Relaxed structures: Ge4S2SeTe

In Ge4S2SeTe, every Ge atom was replaced by Cd, Sn or Pb. Each began in the structure of Ge4S2SeTe, and the atoms and the lattice relaxed within its symmetry.

Ge4S2SeTe (Pm), relaxed in r2SCAN+rVV10 (VASP):
{"group": "Pm", "cell": {"a": 4.564, "b": 3.795, "c": 10.904, "beta": 90.01}, "sites": [["Ge", "1a", 0.6521, 0, 0.6119], ["Ge", "1a", 0.8599, 0, 0.1285], ["Ge", "1b", 0.066, 0.5, 0.8619], ["Ge", "1b", 0.3986, 0.5, 0.3766], ["S", "1b", 0.5224, 0.5, 0.162], ["S", "1b", 0.989, 0.5, 0.6448], ["Se", "1a", 0.0254, 0, 0.3549], ["Te", "1a", 0.4866, 0, 0.8593]]}

Cd4S2SeTe (Pm), unstable to distortion according to a learned potential, relaxed in r2SCAN+rVV10 (VASP):
{"group": "Pm", "cell": {"a": 3.946, "b": 3.945, "c": 11.977, "beta": 90.0}, "sites": [["Cd", "1a", 0.7498, 0, 0.6123], ["Cd", "1a", 0.7499, 0, 0.1411], ["Cd", "1b", 0.25, 0.5, 0.835], ["Cd", "1b", 0.2501, 0.5, 0.3653], ["S", "1b", 0.2499, 0.5, 0.1487], ["S", "1b", 0.25, 0.5, 0.6198], ["Se", "1a", 0.7501, 0, 0.3859], ["Te", "1a", 0.75, 0, 0.8921]]}

Cd4S2SeTe (started in Pm), unstable to distortion according to a learned potential, relaxed in rev-vdW-DF2 (VASP) (doubtful: it relaxed to a cell whose proportions differ from the given one's by over 8%):
{"group": "P4mm", "cell": {"a": 3.897, "c": 12.786}, "sites": [["Cd", "1a", 0, 0, 0.17], ["Cd", "1a", 0, 0, 0.645], ["Cd", "1b", 0.5, 0.5, 0.3976], ["Cd", "1b", 0.5, 0.5, 0.8672], ["S", "1a", 0, 0, 0.3693], ["S", "1a", 0, 0, 0.8455], ["Se", "1b", 0.5, 0.5, 0.6082], ["Te", "1b", 0.5, 0.5, 0.0971]]}

Sn4S2SeTe (Pm), relaxed in r2SCAN+rVV10 (VASP):
{"group": "Pm", "cell": {"a": 4.681, "b": 4.103, "c": 11.462, "beta": 90.22}, "sites": [["S", "1b", 0.0133, 0.5, 0.3548], ["S", "1b", 0.4996, 0.5, 0.8411], ["Se", "1a", 0.0028, 0, 0.6419], ["Sn", "1a", 0.6641, 0, 0.3965], ["Sn", "1a", 0.8532, 0, 0.8786], ["Sn", "1b", 0.0639, 0.5, 0.128], ["Sn", "1b", 0.3945, 0.5, 0.6181], ["Te", "1a", 0.5086, 0, 0.141]]}

Pb4S2SeTe (Pm), relaxed in r2SCAN+rVV10 (VASP):
{"group": "Pm", "cell": {"a": 4.375, "b": 4.335, "c": 12.542, "beta": 90.19}, "sites": [["Pb", "1a", 0.7188, 0, 0.1341], ["Pb", "1a", 0.7794, 0, 0.6153], ["Pb", "1b", 0.2408, 0.5, 0.8507], ["Pb", "1b", 0.2606, 0.5, 0.3649], ["S", "1b", 0.2259, 0.5, 0.6265], ["S", "1b", 0.2696, 0.5, 0.1419], ["Se", "1a", 0.7644, 0, 0.3816], ["Te", "1a", 0.7405, 0, 0.8851]]}

Pb4S2SeTe (Pm), relaxed in rev-vdW-DF2 (VASP):
{"group": "Pm", "cell": {"a": 4.36, "b": 4.348, "c": 12.591, "beta": 90.03}, "sites": [["Pb", "1a", 0.7263, 0, 0.1344], ["Pb", "1a", 0.7639, 0, 0.6157], ["Pb", "1b", 0.2473, 0.5, 0.8494], ["Pb", "1b", 0.2553, 0.5, 0.3651], ["S", "1b", 0.2411, 0.5, 0.6253], ["S", "1b", 0.2613, 0.5, 0.1414], ["Se", "1a", 0.7575, 0, 0.3825], ["Te", "1a", 0.7472, 0, 0.8863]]}

Sn4S2SeTe (Pm), held on the lattice of Ge4S2SeTe, relaxed in r2SCAN+rVV10 (VASP):
{"group": "Pm", "cell": {"a": 4.548, "b": 3.8, "c": 10.959, "beta": 90.16}, "sites": [["S", "1b", 0.0298, 0.5, 0.3573], ["S", "1b", 0.4858, 0.5, 0.8468], ["Se", "1a", 0.991, 0, 0.6392], ["Sn", "1a", 0.6522, 0, 0.4001], ["Sn", "1a", 0.8699, 0, 0.884], ["Sn", "1b", 0.0474, 0.5, 0.1206], ["Sn", "1b", 0.4091, 0.5, 0.6146], ["Te", "1a", 0.5147, 0, 0.1372]]}

Sn4S2SeTe (Pm), held on the lattice of Ge4S2SeTe, relaxed in rev-vdW-DF2 (VASP):
{"group": "Pm", "cell": {"a": 4.446, "b": 3.869, "c": 11.004, "beta": 90.33}, "sites": [["S", "1b", 0.0307, 0.5, 0.3584], ["S", "1b", 0.4857, 0.5, 0.8513], ["Se", "1a", 0.9897, 0, 0.6369], ["Sn", "1a", 0.6343, 0, 0.3971], ["Sn", "1a", 0.8934, 0, 0.8824], ["Sn", "1b", 0.0306, 0.5, 0.1215], ["Sn", "1b", 0.4267, 0.5, 0.6182], ["Te", "1a", 0.5089, 0, 0.1342]]}
